Relaxed structures: SrNiRuGe2

Biaxial strain was applied to SrNiRuGe2 in the (100) plane. Positive strain is tensile. The atoms and the rest of the lattice relaxed, so that the only stress is the imposed one.

SrNiRuGe2 (I-4m2), relaxed in PBEsol (VASP):
{"group": "I-4m2", "cell": {"a": 4.063, "c": 10.913}, "sites": [["Ge", "4e", 0, 0, 0.3669], ["Ni", "2c", 0, 0.5, 0.25], ["Ru", "2d", 0, 0.5, 0.75], ["Sr", "2a", 0, 0, 0]]}

SrNiRuGe2 (I-4m2), relaxed in r2SCAN-L (VASP):
{"group": "I-4m2", "cell": {"a": 4.096, "c": 11.173}, "sites": [["Ge", "4e", 0, 0, 0.3647], ["Ni", "2c", 0, 0.5, 0.25], ["Ru", "2d", 0, 0.5, 0.75], ["Sr", "2a", 0, 0, 0]]}

SrNiRuGe2 (I-4m2), -1.6% biaxial strain in the (100) plane, relaxed in r2SCAN (VASP):
{"group": "Imm2", "cell": {"a": 4.015, "b": 4.124, "c": 10.995}, "sites": [["Ge", "2a", 0, 0, 0.3649], ["Ge", "2a", 0, 0, 0.6343], ["Ni", "2b", 0, 0.5, 0.7485], ["Ru", "2b", 0, 0.5, 0.2519], ["Sr", "2a", 0, 0, 0.0004]]}

SrNiRuGe2 (I-4m2), -1.6% biaxial strain in the (100) plane, relaxed in PBEsol (VASP):
{"group": "Imm2", "cell": {"a": 3.998, "b": 4.112, "c": 10.739}, "sites": [["Ge", "2a", 0, 0, 0.3682], ["Ge", "2a", 0, 0, 0.631], ["Ni", "2b", 0, 0.5, 0.7483], ["Ru", "2b", 0, 0.5, 0.2521], ["Sr", "2a", 0, 0, 0.0004]]}

SrNiRuGe2 (I-4m2), -1.6% biaxial strain in the (100) plane, relaxed in r2SCAN-L (VASP):
{"group": "Imm2", "cell": {"a": 4.031, "b": 4.139, "c": 10.992}, "sites": [["Ge", "2a", 0, 0, 0.3663], ["Ge", "2a", 0, 0, 0.6329], ["Ni", "2b", 0, 0.5, 0.7484], ["Ru", "2b", 0, 0.5, 0.2519], ["Sr", "2a", 0, 0, 0.0004]]}

SrNiRuGe2 (I-4m2), -0.8% biaxial strain in the (100) plane, relaxed in r2SCAN (VASP):
{"group": "Imm2", "cell": {"a": 4.047, "b": 4.102, "c": 11.085}, "sites": [["Ge", "2a", 0, 0, 0.3642], ["Ge", "2a", 0, 0, 0.6355], ["Ni", "2b", 0, 0.5, 0.7492], ["Ru", "2b", 0, 0.5, 0.2509], ["Sr", "2a", 0, 0, 0.0002]]}

SrNiRuGe2 (I-4m2), -0.8% biaxial strain in the (100) plane, relaxed in PBEsol (VASP):
{"group": "Imm2", "cell": {"a": 4.03, "b": 4.087, "c": 10.826}, "sites": [["Ge", "2a", 0, 0, 0.3676], ["Ge", "2a", 0, 0, 0.6321], ["Ni", "2b", 0, 0.5, 0.7492], ["Ru", "2b", 0, 0.5, 0.251], ["Sr", "2a", 0, 0, 0.0002]]}

SrNiRuGe2 (I-4m2), -0.8% biaxial strain in the (100) plane, relaxed in r2SCAN-L (VASP):
{"group": "Imm2", "cell": {"a": 4.064, "b": 4.117, "c": 11.081}, "sites": [["Ge", "2a", 0, 0, 0.3654], ["Ge", "2a", 0, 0, 0.6342], ["Ni", "2b", 0, 0.5, 0.7492], ["Ru", "2b", 0, 0.5, 0.2509], ["Sr", "2a", 0, 0, 0.0002]]}

SrNiRuGe2 (I-4m2), +0.8% biaxial strain in the (100) plane, relaxed in r2SCAN (VASP):
{"group": "Imm2", "cell": {"a": 4.059, "b": 4.113, "c": 11.263}, "sites": [["Ge", "2a", 0, 0, 0.3622], ["Ge", "2a", 0, 0, 0.6375], ["Ni", "2b", 0, 0.5, 0.7492], ["Ru", "2b", 0, 0.5, 0.2509], ["Sr", "2a", 0, 0, 0.0002]]}

SrNiRuGe2 (I-4m2), +0.8% biaxial strain in the (100) plane, relaxed in PBEsol (VASP):
{"group": "Imm2", "cell": {"a": 4.039, "b": 4.095, "c": 11.001}, "sites": [["Ge", "2b", 0, 0.5, 0.3658], ["Ge", "2b", 0, 0.5, 0.6338], ["Ni", "2a", 0, 0, 0.7492], ["Ru", "2a", 0, 0, 0.251], ["Sr", "2b", 0, 0.5, 0.0002]]}

SrNiRuGe2 (I-4m2), +0.8% biaxial strain in the (100) plane, relaxed in r2SCAN-L (VASP):
{"group": "Imm2", "cell": {"a": 4.071, "b": 4.129, "c": 11.26}, "sites": [["Ge", "2a", 0, 0, 0.3636], ["Ge", "2a", 0, 0, 0.636], ["Ni", "2b", 0, 0.5, 0.749], ["Ru", "2b", 0, 0.5, 0.2511], ["Sr", "2a", 0, 0, 0.0003]]}

SrNiRuGe2 (I-4m2), +1.6% biaxial strain in the (100) plane, relaxed in r2SCAN (VASP):
{"group": "Imm2", "cell": {"a": 4.038, "b": 4.145, "c": 11.353}, "sites": [["Ge", "2b", 0, 0.5, 0.3611], ["Ge", "2b", 0, 0.5, 0.6382], ["Ni", "2a", 0, 0, 0.7485], ["Ru", "2a", 0, 0, 0.2518], ["Sr", "2b", 0, 0.5, 0.0004]]}

SrNiRuGe2 (I-4m2), +1.6% biaxial strain in the (100) plane, relaxed in PBEsol (VASP):
{"group": "Imm2", "cell": {"a": 4.016, "b": 4.128, "c": 11.088}, "sites": [["Ge", "2b", 0, 0.5, 0.3648], ["Ge", "2b", 0, 0.5, 0.6345], ["Ni", "2a", 0, 0, 0.7483], ["Ru", "2a", 0, 0, 0.252], ["Sr", "2b", 0, 0.5, 0.0004]]}

SrNiRuGe2 (I-4m2), +1.6% biaxial strain in the (100) plane, relaxed in r2SCAN-L (VASP):
{"group": "Imm2", "cell": {"a": 4.048, "b": 4.162, "c": 11.349}, "sites": [["Ge", "2a", 0, 0, 0.3626], ["Ge", "2a", 0, 0, 0.6368], ["Ni", "2b", 0, 0.5, 0.7481], ["Ru", "2b", 0, 0.5, 0.252], ["Sr", "2a", 0, 0, 0.0004]]}

SrNiRuGe2 (I-4m2), +1.6% biaxial strain in the (100) plane, other dimensions held, relaxed in r2SCAN (VASP):
{"group": "Imm2", "cell": {"a": 4.08, "b": 4.145, "c": 11.353}, "sites": [["Ge", "2b", 0, 0.5, 0.3606], ["Ge", "2b", 0, 0.5, 0.639], ["Ni", "2a", 0, 0, 0.7491], ["Ru", "2a", 0, 0, 0.2511], ["Sr", "2b", 0, 0.5, 0.0002]]}

SrNiRuGe2 (I-4m2), +1.6% biaxial strain in the (100) plane, other dimensions held, relaxed in PBEsol (VASP):
{"group": "Imm2", "cell": {"a": 4.063, "b": 4.128, "c": 11.088}, "sites": [["Ge", "2b", 0, 0.5, 0.3642], ["Ge", "2b", 0, 0.5, 0.6354], ["Ni", "2a", 0, 0, 0.7491], ["Ru", "2a", 0, 0, 0.2512], ["Sr", "2b", 0, 0.5, 0.0002]]}

SrNiRuGe2 (I-4m2), +1.6% biaxial strain in the (100) plane, other dimensions held, relaxed in r2SCAN-L (VASP):
{"group": "Imm2", "cell": {"a": 4.096, "b": 4.162, "c": 11.349}, "sites": [["Ge", "2a", 0, 0, 0.362], ["Ge", "2a", 0, 0, 0.6376], ["Ni", "2b", 0, 0.5, 0.7489], ["Ru", "2b", 0, 0.5, 0.2512], ["Sr", "2a", 0, 0, 0.0003]]}
